Relaxed structures: TiZrSnS6

Biaxial strain was applied to TiZrSnS6 in the (001) plane. Positive strain is tensile. Indices refer to the conventional cell of the ordered crystal (Cm). The atoms and the rest of the lattice relaxed, so that the only stress is the imposed one.

TiZrSnS6 (Cm), -1.6% biaxial strain in the (001) plane, relaxed in r2SCAN+D3(BJ):
{"group": "Cm", "cell": {"a": 12.978, "b": 3.525, "c": 8.749, "beta": 105.32}, "sites": [["S", "2a", 0.028, 0.5, 0.2928], ["S", "2a", 0.1281, 0, 0.019], ["S", "2a", 0.1889, 0, 0.6264], ["S", "2a", 0.3167, 0.5, 0.3642], ["S", "2a", 0.3623, 0.5, 0.9793], ["S", "2a", 0.4751, 0, 0.7167], ["Sn", "2a", 0.3323, 0.5, 0.6733], ["Ti", "2a", 0.4948, 0, 0.0133], ["Zr", "2a", 0.1739, 0, 0.315]]}

TiZrSnS6 (Cm), -1.6% biaxial strain in the (001) plane, relaxed in rVV10:
{"group": "Cm", "cell": {"a": 12.951, "b": 3.572, "c": 8.867, "beta": 104.68}, "sites": [["S", "2a", 0.0276, 0.5, 0.293], ["S", "2a", 0.1291, 0, 0.0186], ["S", "2a", 0.1851, 0, 0.6226], ["S", "2a", 0.3182, 0.5, 0.361], ["S", "2a", 0.3609, 0.5, 0.9821], ["S", "2a", 0.4774, 0, 0.7191], ["Sn", "2a", 0.3318, 0.5, 0.6748], ["Ti", "2a", 0.4941, 0, 0.0168], ["Zr", "2a", 0.1756, 0, 0.312]]}

TiZrSnS6 (Cm), -1.6% biaxial strain in the (001) plane, relaxed in HSE06+D3(BJ):
{"group": "Cm", "cell": {"a": 12.601, "b": 3.481, "c": 8.525, "beta": 104.1}, "sites": [["S", "2a", 0.0251, 0.5, 0.2948], ["S", "2a", 0.1312, 0, 0.0149], ["S", "2a", 0.1854, 0, 0.6301], ["S", "2a", 0.3195, 0.5, 0.3618], ["S", "2a", 0.3603, 0.5, 0.9833], ["S", "2a", 0.4769, 0, 0.7126], ["Sn", "2a", 0.3314, 0.5, 0.675], ["Ti", "2a", 0.4962, 0, 0.0114], ["Zr", "2a", 0.1739, 0, 0.3161]]}

TiZrSnS6 (Cm), -0.8% biaxial strain in the (001) plane, relaxed in r2SCAN+D3(BJ):
{"group": "Cm", "cell": {"a": 13.083, "b": 3.553, "c": 8.696, "beta": 105.31}, "sites": [["S", "2a", 0.0293, 0.5, 0.2946], ["S", "2a", 0.1265, 0, 0.0176], ["S", "2a", 0.1907, 0, 0.6285], ["S", "2a", 0.3147, 0.5, 0.3621], ["S", "2a", 0.364, 0.5, 0.9808], ["S", "2a", 0.4738, 0, 0.7149], ["Sn", "2a", 0.3326, 0.5, 0.673], ["Ti", "2a", 0.4949, 0, 0.0133], ["Zr", "2a", 0.1735, 0, 0.3151]]}

TiZrSnS6 (Cm), -0.8% biaxial strain in the (001) plane, relaxed in rVV10:
{"group": "Cm", "cell": {"a": 13.056, "b": 3.601, "c": 8.8, "beta": 104.57}, "sites": [["S", "2a", 0.029, 0.5, 0.2953], ["S", "2a", 0.1275, 0, 0.0169], ["S", "2a", 0.187, 0, 0.6251], ["S", "2a", 0.316, 0.5, 0.3584], ["S", "2a", 0.3628, 0.5, 0.9838], ["S", "2a", 0.4762, 0, 0.717], ["Sn", "2a", 0.3322, 0.5, 0.6742], ["Ti", "2a", 0.4942, 0, 0.017], ["Zr", "2a", 0.1751, 0, 0.3122]]}

TiZrSnS6 (Cm), -0.8% biaxial strain in the (001) plane, relaxed in HSE06+D3(BJ):
{"group": "Cm", "cell": {"a": 12.703, "b": 3.51, "c": 8.492, "beta": 104.23}, "sites": [["S", "2a", 0.0263, 0.5, 0.2965], ["S", "2a", 0.1295, 0, 0.0141], ["S", "2a", 0.1873, 0, 0.6318], ["S", "2a", 0.3178, 0.5, 0.3601], ["S", "2a", 0.3618, 0.5, 0.9842], ["S", "2a", 0.476, 0, 0.7116], ["Sn", "2a", 0.3319, 0.5, 0.674], ["Ti", "2a", 0.4959, 0, 0.0116], ["Zr", "2a", 0.1734, 0, 0.3162]]}

TiZrSnS6 (Cm), +0.8% biaxial strain in the (001) plane, relaxed in r2SCAN+D3(BJ):
{"group": "Cm", "cell": {"a": 13.293, "b": 3.611, "c": 8.616, "beta": 105.51}, "sites": [["S", "2a", 0.0321, 0.5, 0.2975], ["S", "2a", 0.1234, 0, 0.0152], ["S", "2a", 0.1939, 0, 0.6317], ["S", "2a", 0.311, 0.5, 0.3588], ["S", "2a", 0.3672, 0.5, 0.983], ["S", "2a", 0.4713, 0, 0.7122], ["Sn", "2a", 0.333, 0.5, 0.6728], ["Ti", "2a", 0.4951, 0, 0.0134], ["Zr", "2a", 0.173, 0, 0.3154]]}

TiZrSnS6 (Cm), +0.8% biaxial strain in the (001) plane, relaxed in rVV10:
{"group": "Cm", "cell": {"a": 13.266, "b": 3.659, "c": 8.696, "beta": 104.62}, "sites": [["S", "2a", 0.0317, 0.5, 0.2989], ["S", "2a", 0.1244, 0, 0.0142], ["S", "2a", 0.1904, 0, 0.629], ["S", "2a", 0.3121, 0.5, 0.3544], ["S", "2a", 0.3661, 0.5, 0.9866], ["S", "2a", 0.4739, 0, 0.714], ["Sn", "2a", 0.3327, 0.5, 0.6733], ["Ti", "2a", 0.4942, 0, 0.0172], ["Zr", "2a", 0.1744, 0, 0.3123]]}

TiZrSnS6 (Cm), +0.8% biaxial strain in the (001) plane, relaxed in HSE06+D3(BJ):
{"group": "Cm", "cell": {"a": 12.907, "b": 3.566, "c": 8.423, "beta": 104.47}, "sites": [["S", "2a", 0.029, 0.5, 0.2993], ["S", "2a", 0.1263, 0, 0.0121], ["S", "2a", 0.1907, 0, 0.6348], ["S", "2a", 0.3141, 0.5, 0.3569], ["S", "2a", 0.3648, 0.5, 0.9859], ["S", "2a", 0.4737, 0, 0.7092], ["Sn", "2a", 0.3325, 0.5, 0.6735], ["Ti", "2a", 0.496, 0, 0.0118], ["Zr", "2a", 0.1729, 0, 0.3166]]}

TiZrSnS6 (Cm), +1.6% biaxial strain in the (001) plane, relaxed in r2SCAN+D3(BJ):
{"group": "Cm", "cell": {"a": 13.399, "b": 3.639, "c": 8.583, "beta": 105.68}, "sites": [["S", "2a", 0.0336, 0.5, 0.2987], ["S", "2a", 0.1219, 0, 0.0142], ["S", "2a", 0.1954, 0, 0.6331], ["S", "2a", 0.3092, 0.5, 0.3574], ["S", "2a", 0.3688, 0.5, 0.9839], ["S", "2a", 0.47, 0, 0.7111], ["Sn", "2a", 0.3331, 0.5, 0.6726], ["Ti", "2a", 0.4951, 0, 0.0134], ["Zr", "2a", 0.1728, 0, 0.3155]]}

TiZrSnS6 (Cm), +1.6% biaxial strain in the (001) plane, relaxed in rVV10:
{"group": "Cm", "cell": {"a": 13.372, "b": 3.688, "c": 8.654, "beta": 104.74}, "sites": [["S", "2a", 0.0332, 0.5, 0.3004], ["S", "2a", 0.1228, 0, 0.013], ["S", "2a", 0.1919, 0, 0.6305], ["S", "2a", 0.3104, 0.5, 0.3527], ["S", "2a", 0.3677, 0.5, 0.9878], ["S", "2a", 0.4727, 0, 0.7128], ["Sn", "2a", 0.3329, 0.5, 0.673], ["Ti", "2a", 0.4942, 0, 0.0173], ["Zr", "2a", 0.1742, 0, 0.3124]]}

TiZrSnS6 (Cm), +1.6% biaxial strain in the (001) plane, relaxed in HSE06+D3(BJ):
{"group": "Cm", "cell": {"a": 13.01, "b": 3.594, "c": 8.393, "beta": 104.65}, "sites": [["S", "2a", 0.0304, 0.5, 0.3005], ["S", "2a", 0.1248, 0, 0.0112], ["S", "2a", 0.1923, 0, 0.6361], ["S", "2a", 0.3124, 0.5, 0.3555], ["S", "2a", 0.3663, 0.5, 0.9867], ["S", "2a", 0.4725, 0, 0.7082], ["Sn", "2a", 0.3327, 0.5, 0.6732], ["Ti", "2a", 0.496, 0, 0.0118], ["Zr", "2a", 0.1727, 0, 0.3168]]}

TiZrSnS6 (Cm), +1.6% biaxial strain in the (001) plane, other dimensions held, relaxed in r2SCAN+D3(BJ):
{"group": "Cm", "cell": {"a": 13.4, "b": 3.639, "c": 8.662, "beta": 105.6}, "sites": [["S", "2a", 0.0333, 0.5, 0.2968], ["S", "2a", 0.1223, 0, 0.016], ["S", "2a", 0.1953, 0, 0.631], ["S", "2a", 0.3094, 0.5, 0.3593], ["S", "2a", 0.3686, 0.5, 0.9824], ["S", "2a", 0.4701, 0, 0.713], ["Sn", "2a", 0.3331, 0.5, 0.6727], ["Ti", "2a", 0.495, 0, 0.0137], ["Zr", "2a", 0.1729, 0, 0.315]]}

TiZrSnS6 (Cm), +1.6% biaxial strain in the (001) plane, other dimensions held, relaxed in rVV10:
{"group": "Cm", "cell": {"a": 13.372, "b": 3.688, "c": 8.752, "beta": 104.78}, "sites": [["S", "2a", 0.0329, 0.5, 0.298], ["S", "2a", 0.1232, 0, 0.0152], ["S", "2a", 0.1917, 0, 0.6278], ["S", "2a", 0.3107, 0.5, 0.3549], ["S", "2a", 0.3673, 0.5, 0.986], ["S", "2a", 0.4729, 0, 0.7153], ["Sn", "2a", 0.3329, 0.5, 0.6733], ["Ti", "2a", 0.4939, 0, 0.0178], ["Zr", "2a", 0.1745, 0, 0.3117]]}

TiZrSnS6 (Cm), +1.6% biaxial strain in the (001) plane, other dimensions held, relaxed in HSE06+D3(BJ):
{"group": "Cm", "cell": {"a": 13.011, "b": 3.594, "c": 8.463, "beta": 104.56}, "sites": [["S", "2a", 0.0302, 0.5, 0.2987], ["S", "2a", 0.1251, 0, 0.0127], ["S", "2a", 0.1921, 0, 0.6342], ["S", "2a", 0.3126, 0.5, 0.3573], ["S", "2a", 0.3661, 0.5, 0.9854], ["S", "2a", 0.4725, 0, 0.7099], ["Sn", "2a", 0.3326, 0.5, 0.6735], ["Ti", "2a", 0.4959, 0, 0.0121], ["Zr", "2a", 0.1729, 0, 0.3162]]}
